Relaxed structures: Ca3AsIBr2

In Ca3AsIBr2, every As atom was replaced by P or Sb. Each began in the structure of Ca3AsIBr2, and the atoms and the lattice relaxed within its symmetry.

Ca3AsIBr2 (P4/mmm), relaxed in optB88-vdW (VASP):
{"group": "P4/mmm", "cell": {"a": 6.074, "c": 5.866}, "sites": [["As", "1b", 0, 0, 0.5], ["Br", "2f", 0, 0.5, 0], ["Ca", "1a", 0, 0, 0], ["Ca", "2e", 0, 0.5, 0.5], ["I", "1d", 0.5, 0.5, 0.5]]}

Ca3AsIBr2 (P4/mmm), relaxed in r2SCAN+D3(BJ)+SOC (our DFT code):
{"group": "P4/mmm", "cell": {"a": 6.061, "c": 5.852}, "sites": [["As", "1b", 0, 0, 0.5], ["Br", "2f", 0, 0.5, 0], ["Ca", "1a", 0, 0, 0], ["Ca", "2e", 0, 0.5, 0.5], ["I", "1d", 0.5, 0.5, 0.5]]}

Ca3AsIBr2 (P4/mmm), relaxed in rMS-RPBEl (VASP):
{"group": "P4/mmm", "cell": {"a": 6.227, "c": 6.004}, "sites": [["As", "1b", 0, 0, 0.5], ["Br", "2f", 0, 0.5, 0], ["Ca", "1a", 0, 0, 0], ["Ca", "2e", 0, 0.5, 0.5], ["I", "1d", 0.5, 0.5, 0.5]]}

Ca3AsIBr2 (P4/mmm), relaxed in B1WC (VASP):
{"group": "P4/mmm", "cell": {"a": 6.042, "c": 5.833}, "sites": [["As", "1b", 0, 0, 0.5], ["Br", "2f", 0, 0.5, 0], ["Ca", "1a", 0, 0, 0], ["Ca", "2e", 0, 0.5, 0.5], ["I", "1d", 0.5, 0.5, 0.5]]}

Ca3AsIBr2 (P4/mmm), relaxed in HSE06 (our DFT code):
{"group": "P4/mmm", "cell": {"a": 6.121, "c": 5.903}, "sites": [["As", "1b", 0, 0, 0.5], ["Br", "2f", 0, 0.5, 0], ["Ca", "1a", 0, 0, 0], ["Ca", "2e", 0, 0.5, 0.5], ["I", "1d", 0.5, 0.5, 0.5]]}

Ca3PIBr2 (P4/mmm), relaxed in PBEsol (our DFT code):
{"group": "P4/mmm", "cell": {"a": 5.976, "c": 5.764}, "sites": [["Br", "2f", 0, 0.5, 0], ["Ca", "1a", 0, 0, 0], ["Ca", "2e", 0, 0.5, 0.5], ["I", "1d", 0.5, 0.5, 0.5], ["P", "1b", 0, 0, 0.5]]}

Ca3PIBr2 (P4/mmm), relaxed in optB88-vdW (VASP):
{"group": "P4/mmm", "cell": {"a": 6.021, "c": 5.805}, "sites": [["Br", "2f", 0, 0.5, 0], ["Ca", "1a", 0, 0, 0], ["Ca", "2e", 0, 0.5, 0.5], ["I", "1d", 0.5, 0.5, 0.5], ["P", "1b", 0, 0, 0.5]]}

Ca3PIBr2 (P4/mmm), relaxed in r2SCAN+D3(BJ)+SOC (our DFT code):
{"group": "P4/mmm", "cell": {"a": 6.012, "c": 5.796}, "sites": [["Br", "2f", 0, 0.5, 0], ["Ca", "1a", 0, 0, 0], ["Ca", "2e", 0, 0.5, 0.5], ["I", "1d", 0.5, 0.5, 0.5], ["P", "1b", 0, 0, 0.5]]}

Ca3PIBr2 (P4/mmm), relaxed in rMS-RPBEl (VASP):
{"group": "P4/mmm", "cell": {"a": 6.171, "c": 5.942}, "sites": [["Br", "2f", 0, 0.5, 0], ["Ca", "1a", 0, 0, 0], ["Ca", "2e", 0, 0.5, 0.5], ["I", "1d", 0.5, 0.5, 0.5], ["P", "1b", 0, 0, 0.5]]}

Ca3PIBr2 (P4/mmm), relaxed in B1WC (VASP):
{"group": "P4/mmm", "cell": {"a": 5.991, "c": 5.774}, "sites": [["Br", "2f", 0, 0.5, 0], ["Ca", "1a", 0, 0, 0], ["Ca", "2e", 0, 0.5, 0.5], ["I", "1d", 0.5, 0.5, 0.5], ["P", "1b", 0, 0, 0.5]]}

Ca3PIBr2 (P4/mmm), relaxed in HSE06 (our DFT code):
{"group": "P4/mmm", "cell": {"a": 6.066, "c": 5.839}, "sites": [["Br", "2f", 0, 0.5, 0], ["Ca", "1a", 0, 0, 0], ["Ca", "2e", 0, 0.5, 0.5], ["I", "1d", 0.5, 0.5, 0.5], ["P", "1b", 0, 0, 0.5]]}

Ca3SbIBr2 (P4/mmm), relaxed in PBEsol (our DFT code):
{"group": "P4/mmm", "cell": {"a": 6.177, "c": 5.999}, "sites": [["Br", "2f", 0, 0.5, 0], ["Ca", "1a", 0, 0, 0], ["Ca", "2e", 0, 0.5, 0.5], ["I", "1d", 0.5, 0.5, 0.5], ["Sb", "1b", 0, 0, 0.5]]}

Ca3SbIBr2 (P4/mmm), relaxed in optB88-vdW (VASP):
{"group": "P4/mmm", "cell": {"a": 6.225, "c": 6.042}, "sites": [["Br", "2f", 0, 0.5, 0], ["Ca", "1a", 0, 0, 0], ["Ca", "2e", 0, 0.5, 0.5], ["I", "1d", 0.5, 0.5, 0.5], ["Sb", "1b", 0, 0, 0.5]]}

Ca3SbIBr2 (P4/mmm), relaxed in r2SCAN+D3(BJ)+SOC (our DFT code):
{"group": "P4/mmm", "cell": {"a": 6.216, "c": 6.032}, "sites": [["Br", "2f", 0, 0.5, 0], ["Ca", "1a", 0, 0, 0], ["Ca", "2e", 0, 0.5, 0.5], ["I", "1d", 0.5, 0.5, 0.5], ["Sb", "1b", 0, 0, 0.5]]}

Ca3SbIBr2 (P4/mmm), relaxed in rMS-RPBEl (VASP):
{"group": "P4/mmm", "cell": {"a": 6.388, "c": 6.191}, "sites": [["Br", "2f", 0, 0.5, 0], ["Ca", "1a", 0, 0, 0], ["Ca", "2e", 0, 0.5, 0.5], ["I", "1d", 0.5, 0.5, 0.5], ["Sb", "1b", 0, 0, 0.5]]}

Ca3SbIBr2 (P4/mmm), relaxed in B1WC (VASP):
{"group": "P4/mmm", "cell": {"a": 6.196, "c": 6.015}, "sites": [["Br", "2f", 0, 0.5, 0], ["Ca", "1a", 0, 0, 0], ["Ca", "2e", 0, 0.5, 0.5], ["I", "1d", 0.5, 0.5, 0.5], ["Sb", "1b", 0, 0, 0.5]]}

Ca3SbIBr2 (P4/mmm), relaxed in HSE06 (our DFT code):
{"group": "P4/mmm", "cell": {"a": 6.277, "c": 6.087}, "sites": [["Br", "2f", 0, 0.5, 0], ["Ca", "1a", 0, 0, 0], ["Ca", "2e", 0, 0.5, 0.5], ["I", "1d", 0.5, 0.5, 0.5], ["Sb", "1b", 0, 0, 0.5]]}

Ca3PIBr2 (P4/mmm), held on the lattice of Ca3AsIBr2, relaxed in r2SCAN (our DFT code):
{"group": "P4/mmm", "cell": {"a": 6.103, "c": 5.888}, "sites": [["Br", "2f", 0, 0.5, 0], ["Ca", "1a", 0, 0, 0], ["Ca", "2e", 0, 0.5, 0.5], ["I", "1d", 0.5, 0.5, 0.5], ["P", "1b", 0, 0, 0.5]]}

Ca3PIBr2 (P4/mmm), held on the lattice of Ca3AsIBr2, relaxed in PBEsol (our DFT code):
{"group": "P4/mmm", "cell": {"a": 6.027, "c": 5.823}, "sites": [["Br", "2f", 0, 0.5, 0], ["Ca", "1a", 0, 0, 0], ["Ca", "2e", 0, 0.5, 0.5], ["I", "1d", 0.5, 0.5, 0.5], ["P", "1b", 0, 0, 0.5]]}

Ca3PIBr2 (P4/mmm), held on the lattice of Ca3AsIBr2, relaxed in optB88-vdW (VASP):
{"group": "P4/mmm", "cell": {"a": 6.074, "c": 5.866}, "sites": [["Br", "2f", 0, 0.5, 0], ["Ca", "1a", 0, 0, 0], ["Ca", "2e", 0, 0.5, 0.5], ["I", "1d", 0.5, 0.5, 0.5], ["P", "1b", 0, 0, 0.5]]}

Ca3PIBr2 (P4/mmm), held on the lattice of Ca3AsIBr2, relaxed in r2SCAN+D3(BJ)+SOC (our DFT code):
{"group": "P4/mmm", "cell": {"a": 6.061, "c": 5.852}, "sites": [["Br", "2f", 0, 0.5, 0], ["Ca", "1a", 0, 0, 0], ["Ca", "2e", 0, 0.5, 0.5], ["I", "1d", 0.5, 0.5, 0.5], ["P", "1b", 0, 0, 0.5]]}

Ca3PIBr2 (P4/mmm), held on the lattice of Ca3AsIBr2, relaxed in rMS-RPBEl (VASP):
{"group": "P4/mmm", "cell": {"a": 6.227, "c": 6.004}, "sites": [["Br", "2f", 0, 0.5, 0], ["Ca", "1a", 0, 0, 0], ["Ca", "2e", 0, 0.5, 0.5], ["I", "1d", 0.5, 0.5, 0.5], ["P", "1b", 0, 0, 0.5]]}

Ca3PIBr2 (P4/mmm), held on the lattice of Ca3AsIBr2, relaxed in B1WC (VASP):
{"group": "P4/mmm", "cell": {"a": 6.042, "c": 5.833}, "sites": [["Br", "2f", 0, 0.5, 0], ["Ca", "1a", 0, 0, 0], ["Ca", "2e", 0, 0.5, 0.5], ["I", "1d", 0.5, 0.5, 0.5], ["P", "1b", 0, 0, 0.5]]}

Ca3PIBr2 (P4/mmm), held on the lattice of Ca3AsIBr2, relaxed in HSE06 (our DFT code):
{"group": "P4/mmm", "cell": {"a": 6.121, "c": 5.903}, "sites": [["Br", "2f", 0, 0.5, 0], ["Ca", "1a", 0, 0, 0], ["Ca", "2e", 0, 0.5, 0.5], ["I", "1d", 0.5, 0.5, 0.5], ["P", "1b", 0, 0, 0.5]]}
